LaInPbCl6 (P312)

This crystal was built from ScInPbBr6 (P312) by replacing Br by Cl, then replacing Sc by La.

r2SCAN: meta-GGA DFT, gave the structure
HSE06: hybrid DFT, relaxed for itself
PBEsol: plane-wave DFT, relaxed for itself
SevenNet-l3i5: machine-learned potential, relaxed for itself

Computing times, on virtual CPUs of a shared AMD EPYC server
Method | k-points | One run
r2SCAN | 5×5×4 | 76 s on 1 CPU
PBEsol | 5×5×4 | 45 s on 1 CPU
r2SCAN+rVV10 | 5×5×4 | 43 s on 1 CPU
r2SCANh | 3×3×3 | 81 s on 2 CPUs
HSE06 | 3×3×3 | 71 s on 2 CPUs
SevenNet-l3i5 | n/a | under 1 s on 1 CPU
One run is the wall time to compute the 9-atom cell from scratch, at fixed geometry with those k-points, plus any analysis of its bands, orbitals and charges, which differs between methods. Semilocal runs correct the energies, forces and stresses of r2SCANh and HSE06 for a coarse k-mesh, and a single run's time leaves them out.

Spin-orbit coupling is left out of the properties listed below, though the crystal holds Pb. The HSE06 k-mesh is coarse, which can put its gap about 0.05 eV off.

Trigonal, P312 (No. 149), with a = 7.492 Å, c = 6.502 Å
La 1c (1/3, 2/3, 0)
Cl 6l (0.0337, 0.3430, 0.238)
In 1f (2/3, 1/3, 1/2)
Pb 1a (0, 0, 0)

La has 6 Cl at 2.80 Å; In has 6 Cl at 3.21 Å; Pb has 6 Cl at 2.90 Å.

Property | Method and value
Band gap (eV) | r2SCAN gives 3.68, HSE06 gives 4.63, PBEsol gives 3.27
Formation energy (eV/atom) | r2SCAN gives −1.862, HSE06 gives −1.757, PBEsol gives −1.634, SevenNet-l3i5 gives −1.680
Volume per atom (Å³) | r2SCAN gives 35.12, HSE06 gives 36.57, PBEsol gives 33.88, SevenNet-l3i5 gives 36.70
Bulk modulus (GPa) | HSE06 gives 13, PBEsol gives 15, SevenNet-l3i5 gives 14
Harmonic-mean electron mass (m_e) | HSE06 gives 1.242
Harmonic-mean hole mass (m_e) | HSE06 gives 2.04
Long-wavelength refractive index | r2SCAN gives 1.82, PBEsol gives 1.91

In r2SCAN the gap is direct; the valence edge is mainly Cl p and In s; the conduction edge is mainly La f.

At 0 K, r2SCAN finds a vibration that is very soft or unstable, though HSE06 finds no imaginary vibration at the zone centre.